Relaxed structures: Cd2HgTe3

In Cd2HgTe3, a fraction x of the Hg atoms was replaced by Zn. Every composition used one cell of 12 atoms with 2 of these sites, and the atoms and the lattice relaxed.

Cd2HgTe3 (Pm), relaxed in PBEsol+D3 (SIESTA):
{"group": "Pm", "cell": {"a": 7.889, "b": 4.569, "c": 11.167, "beta": 90.03}, "sites": [["Cd", "1a", 0.3322, 0, 0.6674], ["Cd", "1a", 0.6658, 0, 0.3324], ["Cd", "1b", 0.1693, 0.5, 0.3344], ["Cd", "1b", 0.5012, 0.5, 0.9986], ["Hg", "1a", 0.999, 0, 0.0024], ["Hg", "1b", 0.8309, 0.5, 0.6648], ["Te", "1a", 0.0011, 0, 0.2525], ["Te", "1a", 0.3337, 0, 0.917], ["Te", "1a", 0.6642, 0, 0.5822], ["Te", "1b", 0.167, 0.5, 0.5839], ["Te", "1b", 0.5012, 0.5, 0.2487], ["Te", "1b", 0.8344, 0.5, 0.9157]]}

Cd4ZnHgTe6 (Pm), relaxed in PBEsol (Quantum ESPRESSO):
{"group": "Pm", "cell": {"a": 7.881, "b": 4.547, "c": 11.147, "beta": 90.04}, "sites": [["Cd", "1a", 0.3301, 0, 0.333], ["Cd", "1a", 0.6705, 0, 0.6652], ["Cd", "1b", 0.1634, 0.5, 0.6736], ["Cd", "1b", 0.5005, 0.5, 0.0017], ["Hg", "1b", 0.836, 0.5, 0.324], ["Te", "1a", 0.3189, 0, 0.0807], ["Te", "1a", 0.6674, 0, 0.4133], ["Te", "1a", 0.9987, 0, 0.7639], ["Te", "1b", 0.1653, 0.5, 0.4219], ["Te", "1b", 0.5014, 0.5, 0.7498], ["Te", "1b", 0.8472, 0.5, 0.0719], ["Zn", "1a", 0.0005, 0, 0.001]]}

Cd4ZnHgTe6 (Pm), relaxed in PBEsol+D3 (SIESTA):
{"group": "Pm", "cell": {"a": 7.821, "b": 4.515, "c": 11.055, "beta": 90.08}, "sites": [["Cd", "1a", 0.3284, 0, 0.3327], ["Cd", "1a", 0.6678, 0, 0.664], ["Cd", "1b", 0.165, 0.5, 0.6744], ["Cd", "1b", 0.5032, 0.5, 0.0033], ["Hg", "1b", 0.8353, 0.5, 0.3259], ["Te", "1a", 0.3208, 0, 0.0803], ["Te", "1a", 0.6658, 0, 0.4123], ["Te", "1a", 0.9974, 0, 0.7611], ["Te", "1b", 0.1652, 0.5, 0.4226], ["Te", "1b", 0.5021, 0.5, 0.751], ["Te", "1b", 0.8486, 0.5, 0.0733], ["Zn", "1a", 0.0004, 0, 0.9993]]}

Cd2ZnTe3 (Pm), relaxed in PBEsol (Quantum ESPRESSO):
{"group": "Pm", "cell": {"a": 7.792, "b": 4.485, "c": 11.008, "beta": 90.06}, "sites": [["Cd", "1a", 0.3324, 0, 0.3345], ["Cd", "1a", 0.6729, 0, 0.656], ["Cd", "1b", 0.159, 0.5, 0.6736], ["Cd", "1b", 0.5053, 0.5, 0.9996], ["Te", "1a", 0.3205, 0, 0.0798], ["Te", "1a", 0.6824, 0, 0.4014], ["Te", "1a", 0.9945, 0, 0.769], ["Te", "1b", 0.1507, 0.5, 0.4186], ["Te", "1b", 0.5019, 0.5, 0.745], ["Te", "1b", 0.8463, 0.5, 0.0871], ["Zn", "1a", 0.997, 0, 0.0084], ["Zn", "1b", 0.8371, 0.5, 0.327]]}

Cd2ZnTe3 (Pm), relaxed in PBEsol+D3 (SIESTA):
{"group": "Pm", "cell": {"a": 7.741, "b": 4.461, "c": 10.944, "beta": 90.02}, "sites": [["Cd", "1a", 0.3292, 0, 0.6658], ["Cd", "1a", 0.6715, 0, 0.3456], ["Cd", "1b", 0.1606, 0.5, 0.3251], ["Cd", "1b", 0.5082, 0.5, 0.0001], ["Te", "1a", 0.3235, 0, 0.9204], ["Te", "1a", 0.6787, 0, 0.5992], ["Te", "1a", 0.9935, 0, 0.2328], ["Te", "1b", 0.1505, 0.5, 0.5798], ["Te", "1b", 0.5031, 0.5, 0.2546], ["Te", "1b", 0.8477, 0.5, 0.9127], ["Zn", "1a", 0.9983, 0, 0.9923], ["Zn", "1b", 0.8352, 0.5, 0.6716]]}
